Relaxed structures: InAl2P3

Films of InAl2P3 with (010) faces were cut to different thicknesses. Each has the bulk's composition, and bare surfaces. Indices refer to the conventional cell of the ordered crystal (Imm2). On the cubic axes of the simpler crystal in which Al and In aren't told apart, (010) is of the type {110}. The in-plane lattice was held at the bulk's, and all atoms relaxed.

The (010) surface of InAl2P3 (Imm2), 5.9 Å film, relaxed in PBEsol (GPAW):
6
Lattice="3.9595 0.0001 0 -0.0001 5.6006 0 0 0 17.1577" pbc="T T F"
P 1.98 4.28 6.306
Al 0 5.373 6.929
P 0 1.455 8.579
In 1.98 3.043 8.579
Al 0 5.373 10.229
P 1.98 4.28 10.851

The (010) surface of InAl2P3 (Imm2), 11.9 Å film, relaxed in PBEsol (GPAW):
12
Lattice="3.9595 0.0001 0 -0.0001 5.6006 0 0 0 23.0936" pbc="T T F"
P 1.98 4.224 6.29
Al 0 5.271 6.987
In 1.98 2.911 8.482
P 0 1.356 8.603
Al 0 0.089 10.618
P 1.98 4.351 10.616
P 0 1.551 12.478
Al 1.98 2.89 12.476
P 1.98 4.156 14.49
In 0 0.11 14.611
Al 1.98 2.471 16.107
P 0 1.424 16.804

The (010) surface of InAl2P3 (Imm2), 17.8 Å film, relaxed in PBEsol (GPAW):
18
Lattice="3.9595 0.0001 0 -0.0001 5.6006 0 0 0 29.0295" pbc="T T F"
P 1.98 4.189 6.292
Al 0 5.241 6.98
In 1.98 2.884 8.491
P 0 1.328 8.592
Al 0 0.058 10.601
P 1.98 4.321 10.628
P 0 1.536 12.446
Al 1.98 2.864 12.5
In 0 0.061 14.515
P 1.98 4.106 14.515
Al 1.98 2.864 16.53
P 0 1.536 16.584
Al 0 0.058 18.429
P 1.98 4.321 18.401
P 0 1.328 20.438
In 1.98 2.884 20.538
Al 0 5.241 22.05
P 1.98 4.189 22.737
